Relaxed structures: Zr5AgSb3

In Zr5AgSb3, every Ag atom was replaced by Al or Cu. Each began in the structure of Zr5AgSb3, and the atoms and the lattice relaxed within its symmetry.

Zr5AlSb3 (P63/mcm), relaxed in PBE (VASP):
{"group": "P6_3/mcm", "cell": {"a": 8.705, "c": 5.859}, "sites": [["Al", "2b", 0, 0, 0], ["Sb", "6g", 0, 0.3871, 0.25], ["Zr", "4d", "1/3", "2/3", 0], ["Zr", "6g", 0, 0.271, 0.75]]}

Zr5CuSb3 (P63/mcm), relaxed in PBE (VASP):
{"group": "P6_3/mcm", "cell": {"a": 8.633, "c": 5.838}, "sites": [["Cu", "2b", 0, 0, 0], ["Sb", "6g", 0, 0.3849, 0.25], ["Zr", "4d", "1/3", "2/3", 0], ["Zr", "6g", 0, 0.2647, 0.75]]}
